Relaxed structures: VCrB7C

In VCrB7C, every V atom was replaced by Mn, Fe or Nb. Each began in the structure of VCrB7C, and the atoms and the lattice relaxed within its symmetry.

NbCrB7C (Pm), held on the lattice of VCrB7C, relaxed in PBEsol (Quantum ESPRESSO):
{"group": "Pm", "cell": {"a": 4.722, "b": 2.82, "c": 5.455, "beta": 90.6}, "sites": [["B", "1a", 0.1435, 0, 0.6345], ["B", "1a", 0.2074, 0, 0.3144], ["B", "1a", 0.8442, 0, 0.3645], ["B", "1b", 0.2744, 0.5, 0.8323], ["B", "1b", 0.3223, 0.5, 0.1342], ["B", "1b", 0.6771, 0.5, 0.8665], ["B", "1b", 0.7307, 0.5, 0.1702], ["C", "1a", 0.7925, 0, 0.6826], ["Cr", "1a", 0.004, 0, 0.9977], ["Nb", "1b", 0.5039, 0.5, 0.5031]]}
